Relaxed structures: MnFePd3Ni3

Biaxial strain was applied to MnFePd3Ni3 in the (100) plane. Positive strain is tensile. The atoms and the rest of the lattice relaxed, so that the only stress is the imposed one.

MnFePd3Ni3 (P-4m2), -0.8% biaxial strain in the (100) plane, spin-polarized, relaxed in PBEsol (VASP):
{"group": "Pmm2", "cell": {"a": 3.65, "b": 3.715, "c": 7.345}, "sites": [["Fe", "1a", 0, 0, 0.0008], ["Mn", "1a", 0, 0, 0.499], ["Ni", "1b", 0, 0.5, 0.7669], ["Ni", "1c", 0.5, 0, 0.2336], ["Ni", "1d", 0.5, 0.5, 0.9992], ["Pd", "1b", 0, 0.5, 0.2367], ["Pd", "1c", 0.5, 0, 0.7629], ["Pd", "1d", 0.5, 0.5, 0.5009]]}

MnFePd3Ni3 (P-4m2), -1.6% biaxial strain in the (100) plane, spin-polarized, relaxed in PBEsol (VASP):
{"group": "Pmm2", "cell": {"a": 3.62, "b": 3.75, "c": 7.286}, "sites": [["Fe", "1a", 0, 0, 0.0016], ["Mn", "1a", 0, 0, 0.498], ["Ni", "1b", 0, 0.5, 0.7669], ["Ni", "1c", 0.5, 0, 0.2341], ["Ni", "1d", 0.5, 0.5, 0.9983], ["Pd", "1b", 0, 0.5, 0.2365], ["Pd", "1c", 0.5, 0, 0.7627], ["Pd", "1d", 0.5, 0.5, 0.5019]]}

MnFePd3Ni3 (P-4m2), -2.4% biaxial strain in the (100) plane, spin-polarized, relaxed in PBEsol (VASP):
{"group": "Pmm2", "cell": {"a": 3.591, "b": 3.785, "c": 7.226}, "sites": [["Fe", "1a", 0, 0, 0.0024], ["Mn", "1a", 0, 0, 0.497], ["Ni", "1b", 0, 0.5, 0.767], ["Ni", "1c", 0.5, 0, 0.2346], ["Ni", "1d", 0.5, 0.5, 0.9974], ["Pd", "1b", 0, 0.5, 0.2363], ["Pd", "1c", 0.5, 0, 0.7624], ["Pd", "1d", 0.5, 0.5, 0.5028]]}

MnFePd3Ni3 (P-4m2), -2.4% biaxial strain in the (100) plane, other dimensions held, spin-polarized, relaxed in PBEsol (VASP):
{"group": "Pmm2", "cell": {"a": 3.591, "b": 3.679, "c": 7.226}, "sites": [["Fe", "1a", 0, 0, 0.0011], ["Mn", "1a", 0, 0, 0.4986], ["Ni", "1b", 0, 0.5, 0.766], ["Ni", "1c", 0.5, 0, 0.2349], ["Ni", "1d", 0.5, 0.5, 0.9989], ["Pd", "1b", 0, 0.5, 0.2371], ["Pd", "1c", 0.5, 0, 0.7623], ["Pd", "1d", 0.5, 0.5, 0.5013]]}
